Relaxed structures: Sn2Ge3SiN8

A uniaxial stress strained Sn2Ge3SiN8 along [100]. Positive strain is tensile. Indices refer to the conventional cell of the ordered crystal (C2/m). The atoms and the rest of the lattice relaxed, so that the only stress is the imposed one.

Sn2Ge3SiN8 (C2/m), -0.8% uniaxial strain along [100], relaxed in PBEsol (Quantum ESPRESSO):
{"group": "C2/m", "cell": {"a": 10.215, "b": 6.012, "c": 5.954, "beta": 124.98}, "sites": [["Ge", "2a", 0, 0, 0], ["Ge", "4i", 0.132, 0.5, 0.3846], ["N", "4i", 0.2295, 0, 0.7292], ["N", "4i", 0.2365, 0, 0.2329], ["N", "8j", 0.0036, 0.2266, 0.2622], ["Si", "2c", 0, 0, 0.5], ["Sn", "4e", 0.25, 0.25, 0]]}

Sn2Ge3SiN8 (C2/m), +0.8% uniaxial strain along [100], relaxed in PBEsol (Quantum ESPRESSO):
{"group": "C2/m", "cell": {"a": 10.345, "b": 5.986, "c": 5.958, "beta": 124.97}, "sites": [["Ge", "2a", 0, 0, 0], ["Ge", "4i", 0.1321, 0.5, 0.8805], ["N", "4i", 0.2292, 0, 0.7302], ["N", "4i", 0.2352, 0, 0.2372], ["N", "8j", 0.0022, 0.2271, 0.7439], ["Si", "2c", 0, 0, 0.5], ["Sn", "4f", 0.25, 0.25, 0.5]]}

Sn2Ge3SiN8 (C2/m), +1.6% uniaxial strain along [100], relaxed in PBEsol (Quantum ESPRESSO):
{"group": "C2/m", "cell": {"a": 10.355, "b": 5.974, "c": 5.961, "beta": 124.52}, "sites": [["Ge", "2a", 0, 0, 0], ["Ge", "4i", 0.1321, 0.5, 0.881], ["N", "4i", 0.229, 0, 0.7304], ["N", "4i", 0.2346, 0, 0.2359], ["N", "8j", 0.0015, 0.2273, 0.7433], ["Si", "2c", 0, 0, 0.5], ["Sn", "4f", 0.25, 0.25, 0.5]]}

Sn2Ge3SiN8 (C2/m), +1.6% uniaxial strain along [100], other dimensions held, relaxed in PBEsol (Quantum ESPRESSO):
{"group": "C2/m", "cell": {"a": 10.358, "b": 5.997, "c": 5.991, "beta": 124.73}, "sites": [["Ge", "2a", 0, 0, 0], ["Ge", "4i", 0.1324, 0.5, 0.8812], ["N", "4i", 0.2291, 0, 0.7298], ["N", "4i", 0.2349, 0, 0.2369], ["N", "8j", 0.0019, 0.227, 0.7437], ["Si", "2c", 0, 0, 0.5], ["Sn", "4f", 0.25, 0.25, 0.5]]}
